Crystal record: WMoIrAl (Pmmm)

This crystal was modelled from WMoIrPt (Pmmm) by replacing Pt by Al.

Structure relaxed by r2SCAN in our DFT code. Relaxed separately: PBEsol (our DFT code).

Computing times, on virtual CPUs of a shared AMD EPYC server
Method | k-points | One run
r2SCAN (our DFT code) | 10×10×10 | 45 s on 1 CPU
PBEsol (our DFT code) | 10×10×10 | 22 s on 1 CPU
r2SCAN+SOC (our DFT code) | 10×10×10 | 86 s on 1 CPU
TM (VASP) | 10×10×10 | not given
HSE06 (our DFT code) | 8×8×8 | 59 s on 2 CPUs
HISS (our DFT code) | 8×8×8 | 59 s on 2 CPUs
PBEsol+DMFT (w2dynamics) | 16×12×10 | not given
One run is the wall time to compute the 4-atom cell from scratch, at fixed geometry with those k-points, plus any analysis of its bands, orbitals and charges, which differs between methods. DMFT's k-points and times are for primitive cells, which can have fewer atoms, and one run covers its bands and all the iterations of its loop.

The cell's proportions changed by 38% as it relaxed. The plasma energy is the unscreened one, from the bands' slopes on the Fermi surface, which was sampled on a fine grid of its own, and not on the k-mesh. It is not the plasmon's energy, which is shifted by transitions between bands. Among metals that have been measured, Drude fits to optical data mostly come within 10% of such values for simple and noble metals. They are up to about 40% lower for transition metals and their compounds, and lower still for strongly correlated ones. The mean over directions is a root mean square. Spin-orbit coupling can matter with Ir and W: in tests on metals with 5d elements, it lowered the plasma energy by 5% typically and 17% at most. The product ρλ of resistivity and mean free path follows from the Fermi surface alone, which was sampled on a fine grid of its own, and not on the k-mesh. It assumes one mean free path λ for all electrons, and gives neither ρ nor λ by itself. The smaller it is, the less resistivity a thin film's or wire's surfaces add. As a guide to real films it is rough: among metals that have been measured, fits to resistivity against thickness match it for some, and are larger for most, at times tenfold. The mean over directions is a harmonic one. Spin-orbit coupling can matter with Ir and W: in tests on W and Pt, it raised ρλ by 10 to 25%.

data_WMoIrAl
_symmetry_space_group_name_H-M 'Pmmm'
_symmetry_Int_Tables_number 47
_cell_length_a 3.122
_cell_length_b 4.231
_cell_length_c 4.489
_cell_angle_alpha 90
_cell_angle_beta 90
_cell_angle_gamma 90
loop_
_atom_site_label
_atom_site_fract_x
_atom_site_fract_y
_atom_site_fract_z
Mo1 0.5 0.5 0
W1 0 0 0
Ir1 0.5 0 0.5
Al1 0 0.5 0.5

Property | Method and value
Formation energy (eV/atom) | r2SCAN gives −0.297, PBEsol gives −0.259
Volume per atom (Å³) | r2SCAN gives 14.82, PBEsol gives 14.66
Drude plasma energy (mean over directions), in eV | r2SCAN gives 4.73, PBEsol gives 4.68
Resistivity times mean free path, ρλ (mean over directions), in 10⁻¹⁶ Ω m² | r2SCAN gives 12.26, PBEsol gives 11.97

It has no band gap in r2SCAN, and the states at the Fermi level are mainly W d, Mo d and Ir d. It has none in HSE06 or HISS either. Dynamical mean-field theory (PBEsol+DMFT in w2dynamics; U = 3.2 eV and J = 0.53 eV on Mo d) describes the paramagnet at 600 K. Such results depend on U and J. The paramagnet is a Fermi liquid. It has a mass enhancement of 1.0 and no large unscreened d moment.

At 0 K, PBEsol finds an imaginary vibration in a supercell of 144 atoms, which may only come from too few k-points.